Relaxed structures: LaTaO4

In LaTaO4, a fraction x of the La atoms was replaced by Sc. Every composition used one cell of 12 atoms with 2 of these sites, and the atoms and the lattice relaxed.

LaTaO4 (P2/c), relaxed in MS1 (VASP):
{"group": "P2/c", "cell": {"a": 5.311, "b": 5.76, "c": 5.481, "beta": 96.31}, "sites": [["La", "2e", 0, 0.2346, 0.75], ["O", "4g", 0.2596, 0.1037, 0.1132], ["O", "4g", 0.2794, 0.4354, 0.4949], ["Ta", "2f", 0.5, 0.3169, 0.25]]}

LaScTa2O8 (P2), relaxed in HSE06 (VASP):
{"group": "P2", "cell": {"a": 5.094, "b": 5.731, "c": 5.279, "beta": 94.25}, "sites": [["La", "1a", 0, 0.7815, 0], ["O", "2e", 0.2425, 0.1253, 0.8371], ["O", "2e", 0.2445, 0.8969, 0.379], ["O", "2e", 0.2648, 0.4042, 0.2883], ["O", "2e", 0.3151, 0.5881, 0.7919], ["Sc", "1b", 0, 0.1918, 0.5], ["Ta", "1c", 0.5, 0.319, 0], ["Ta", "1d", 0.5, 0.6785, 0.5]]}

LaScTa2O8 (P2), relaxed in MS1 (VASP):
{"group": "P2", "cell": {"a": 5.107, "b": 5.763, "c": 5.293, "beta": 93.99}, "sites": [["La", "1a", 0, 0.7791, 0], ["O", "2e", 0.244, 0.1246, 0.8372], ["O", "2e", 0.2447, 0.8975, 0.3774], ["O", "2e", 0.2634, 0.404, 0.2867], ["O", "2e", 0.3143, 0.5881, 0.7904], ["Sc", "1b", 0, 0.1936, 0.5], ["Ta", "1c", 0.5, 0.3171, 0], ["Ta", "1d", 0.5, 0.6818, 0.5]]}

ScTaO4 (P2/c), relaxed in HSE06 (VASP):
{"group": "P2/c", "cell": {"a": 4.808, "b": 5.694, "c": 5.116, "beta": 91.48}, "sites": [["O", "4g", 0.2354, 0.1173, 0.0956], ["O", "4g", 0.2838, 0.3929, 0.5651], ["Sc", "2e", 0, 0.1756, 0.75], ["Ta", "2f", 0.5, 0.324, 0.25]]}

ScTaO4 (P2/c), relaxed in MS1 (VASP):
{"group": "P2/c", "cell": {"a": 4.827, "b": 5.729, "c": 5.142, "beta": 91.45}, "sites": [["O", "4g", 0.2361, 0.117, 0.0966], ["O", "4g", 0.2834, 0.3931, 0.5635], ["Sc", "2e", 0, 0.1761, 0.75], ["Ta", "2f", 0.5, 0.3228, 0.25]]}
